Relaxed structures: TiSeTe

Sheets with different numbers of (0001) layers were taken from layered TiSeTe, stacked as in the bulk. Each sheet stands free in vacuum, and its atoms and in-plane lattice relaxed.

TiSeTe (P3m1), relaxed in PBE+D3(BJ) (GPAW):
{"group": "P3m1", "cell": {"a": 3.573, "c": 6.2}, "sites": [["Se", "1a", 0, 0, 0.7442], ["Te", "1c", "2/3", "1/3", 0.2767], ["Ti", "1b", "1/3", "2/3", 0.9791]]}

TiSeTe (P3m1), relaxed in LDA (CP2K):
{"group": "P3m1", "cell": {"a": 3.569, "c": 6.252}, "sites": [["Se", "1a", 0, 0, 0.7519], ["Te", "1c", "2/3", "1/3", 0.2699], ["Ti", "1b", "1/3", "2/3", 0.9782]]}

A sheet of TiSeTe (P3m1), 1 layer, relaxed in PBE+D3(BJ) (GPAW):
3
Lattice="3.579 0 0 -1.7895 3.0995 0 0 0 16.3001" pbc="T T F"
Se 0 0 6.495
Ti 1.789 1.033 7.945
Te 0 2.066 9.813

A sheet of TiSeTe (P3m1), 1 layer, relaxed in LDA (CP2K):
3
Lattice="3.5613 0 0 -1.7807 3.0842 0 0 0 16.3001" pbc="T T F"
Se 0 0 6.534
Ti 1.781 1.028 7.94
Te 0 2.056 9.778

A sheet of TiSeTe (P3m1), 2 layers, relaxed in PBE+D3(BJ) (GPAW):
6
Lattice="3.5748 0 0 -1.7874 3.0959 0 0 0 22.5181" pbc="T T F"
Se 0 0 6.474
Ti 1.787 1.032 7.931
Te 0 2.064 9.785
Se 0 0 12.734
Ti 1.787 1.032 14.185
Te 0 2.064 16.049

A sheet of TiSeTe (P3m1), 2 layers, relaxed in LDA (CP2K):
6
Lattice="3.565 0 0 -1.7825 3.0873 0 0 0 22.5181" pbc="T T F"
Se 0 0 6.511
Ti 1.782 1.029 7.921
Te 0 2.058 9.749
Se 0 0 12.773
Ti 1.782 1.029 14.185
Te 0 2.058 16.019

A sheet of TiSeTe (P3m1), 3 layers, relaxed in PBE+D3(BJ) (GPAW):
9
Lattice="3.5736 0 0 -1.7868 3.0948 0 0 0 28.736" pbc="T T F"
Se 0 0 6.47
Ti 1.787 1.032 7.928
Te 0 2.063 9.781
Se 0 0 12.714
Ti 1.787 1.032 14.17
Te 0 2.063 16.018
Se 0 0 18.956
Ti 1.787 1.032 20.408
Te 0 2.063 22.273

A sheet of TiSeTe (P3m1), 3 layers, relaxed in LDA (CP2K):
9
Lattice="3.5663 0 0 -1.7831 3.0885 0 0 0 28.736" pbc="T T F"
Se 0 0 6.495
Ti 1.783 1.029 7.904
Te 0 2.059 9.732
Se 0 0 12.749
Ti 1.783 1.029 14.164
Te 0 2.059 15.989
Se 0 0 19.01
Ti 1.783 1.029 20.421
Te 0 2.059 22.255
